Relaxed structures: WMo3N4

A uniaxial stress strained WMo3N4 along [001]. Positive strain is tensile. Indices refer to the conventional cell of the ordered crystal (C2/m). On the hexagonal axes of the simpler crystal in which Mo and W aren't told apart, [001] is of the type <10-10>. The atoms and the rest of the lattice relaxed, so that the only stress is the imposed one.

WMo3N4 (C2/m), -2% uniaxial strain along [001], relaxed in r2SCAN (VASP):
{"group": "C2/m", "cell": {"a": 12.426, "b": 2.867, "c": 4.851, "beta": 112.88}, "sites": [["Mo", "2d", 0, 0.5, 0.5], ["Mo", "4i", 0.2491, 0.5, 0.7367], ["N", "4i", 0.1228, 0.5, 0.2826], ["N", "4i", 0.1268, 0, 0.7934], ["W", "2a", 0, 0, 0]]}

WMo3N4 (C2/m), -2% uniaxial strain along [001], relaxed in PBEsol (VASP):
{"group": "C2/m", "cell": {"a": 12.348, "b": 2.851, "c": 4.807, "beta": 112.9}, "sites": [["Mo", "2d", 0, 0.5, 0.5], ["Mo", "4i", 0.2493, 0.5, 0.7506], ["N", "4i", 0.1243, 0.5, 0.9635], ["N", "4i", 0.1251, 0, 0.4597], ["W", "2a", 0, 0, 0]]}

WMo3N4 (C2/m), -1% uniaxial strain along [001], relaxed in r2SCAN (VASP):
{"group": "C2/m", "cell": {"a": 12.418, "b": 2.86, "c": 4.9, "beta": 113.11}, "sites": [["Mo", "2d", 0, 0.5, 0.5], ["Mo", "4i", 0.249, 0.5, 0.7355], ["N", "4i", 0.1227, 0.5, 0.284], ["N", "4i", 0.1269, 0, 0.7954], ["W", "2a", 0, 0, 0]]}

WMo3N4 (C2/m), -1% uniaxial strain along [001], relaxed in PBEsol (VASP):
{"group": "C2/m", "cell": {"a": 12.346, "b": 2.843, "c": 4.856, "beta": 113.16}, "sites": [["Mo", "2d", 0, 0.5, 0.5], ["Mo", "4i", 0.2492, 0.5, 0.7478], ["N", "4i", 0.1243, 0.5, 0.2867], ["N", "4i", 0.1251, 0, 0.7924], ["W", "2a", 0, 0, 0]]}

WMo3N4 (C2/m), +1% uniaxial strain along [001], relaxed in r2SCAN (VASP):
{"group": "C2/m", "cell": {"a": 12.398, "b": 2.846, "c": 4.999, "beta": 113.52}, "sites": [["Mo", "2d", 0, 0.5, 0.5], ["Mo", "4i", 0.2488, 0.5, 0.7309], ["N", "4i", 0.1223, 0.5, 0.2861], ["N", "4i", 0.1275, 0, 0.7994], ["W", "2a", 0, 0, 0]]}

WMo3N4 (C2/m), +1% uniaxial strain along [001], relaxed in PBEsol (VASP):
{"group": "C2/m", "cell": {"a": 12.338, "b": 2.826, "c": 4.955, "beta": 113.61}, "sites": [["Mo", "2d", 0, 0.5, 0.5], ["Mo", "4i", 0.2491, 0.5, 0.7458], ["N", "4i", 0.1241, 0.5, 0.2895], ["N", "4i", 0.1253, 0, 0.7963], ["W", "2a", 0, 0, 0]]}

WMo3N4 (C2/m), +2% uniaxial strain along [001], relaxed in r2SCAN (VASP):
{"group": "C2/m", "cell": {"a": 12.39, "b": 2.84, "c": 5.049, "beta": 113.74}, "sites": [["Mo", "2d", 0, 0.5, 0.5], ["Mo", "4i", 0.2487, 0.5, 0.7292], ["N", "4i", 0.1221, 0.5, 0.287], ["N", "4i", 0.1277, 0, 0.8012], ["W", "2a", 0, 0, 0]]}

WMo3N4 (C2/m), +2% uniaxial strain along [001], relaxed in PBEsol (VASP):
{"group": "C2/m", "cell": {"a": 12.333, "b": 2.819, "c": 5.004, "beta": 113.83}, "sites": [["Mo", "2d", 0, 0.5, 0.5], ["Mo", "4i", 0.249, 0.5, 0.7436], ["N", "4i", 0.1238, 0.5, 0.2906], ["N", "4i", 0.1255, 0, 0.7984], ["W", "2a", 0, 0, 0]]}

WMo3N4 (C2/m), +2% uniaxial strain along [001], other dimensions held, relaxed in r2SCAN (VASP):
{"group": "C2/m", "cell": {"a": 12.448, "b": 2.853, "c": 5.049, "beta": 113.74}, "sites": [["Mo", "2d", 0, 0.5, 0.5], ["Mo", "4i", 0.2487, 0.5, 0.7289], ["N", "4i", 0.1221, 0.5, 0.2865], ["N", "4i", 0.1277, 0, 0.8004], ["W", "2a", 0, 0, 0]]}

WMo3N4 (C2/m), +2% uniaxial strain along [001], other dimensions held, relaxed in PBEsol (VASP):
{"group": "C2/m", "cell": {"a": 12.382, "b": 2.834, "c": 5.004, "beta": 113.81}, "sites": [["Mo", "2d", 0, 0.5, 0.5], ["Mo", "4i", 0.249, 0.5, 0.7428], ["N", "4i", 0.1237, 0.5, 0.2897], ["N", "4i", 0.1256, 0, 0.7978], ["W", "2a", 0, 0, 0]]}
